Computed properties of Hf2Mo3C5 (R-3m)

The starting structure is that of Ta4WC5 (R-3m), with Ta replaced by equal parts of Hf and Mo and W replaced by Mo in one ordered arrangement.

Structure relaxed by PBEsol in the program VASP. Relaxed separately: the machine-learned potential PET-MAD-S 1.6.

Computing times, on virtual CPUs of a shared server
Method | k-points | One run
PBEsol (VASP) | 12×12×12 | 3.9 min on 8 CPUs
PET-MAD-S 1.6 | n/a | under 1 s on 1 CPU
One run is the wall time to compute the 10-atom cell from scratch, at fixed geometry with those k-points, plus any analysis of its bands, orbitals and charges, which differs between methods.

A machine-learned potential finds that this structure, once disturbed, distorts and gains at least 7 meV per atom. The density of states is a broadened average over interpolated bands, and can be 20% or more from the value at the Fermi level itself. The formation energy's elemental references include diamond-cubic C.

Formation energy (eV/atom): PBEsol gives −0.409, PET-MAD-S 1.6 gives −0.430
Volume per atom (Å³): PBEsol gives 10.87, PET-MAD-S 1.6 gives 11.06
Bulk modulus (GPa): PET-MAD-S 1.6 gives 270
Density of states at E_F (states/eV per atom): PBEsol gives 0.43

It has no band gap in PBEsol, and the states at the Fermi level are mainly Mo d.

At 0 K, PET-MAD-S 1.6 finds it unstable, with imaginary vibration in a supercell of 40 atoms (down to 128i cm⁻¹).

{"space_group": "R-3m (No. 166, hexagonal axes)", "abc_angstrom": [3.119, 3.119, 38.7], "angles": [90, 90, 120], "sites": [["C", "6c", 0, 0, 0.3976], ["C", "3a", 0, 0, 0], ["C", "6c", 0, 0, 0.1987], ["Mo", "6c", 0, 0, 0.3005], ["Mo", "3b", 0, 0, 0.5], ["Hf", "6c", 0, 0, 0.0993]]}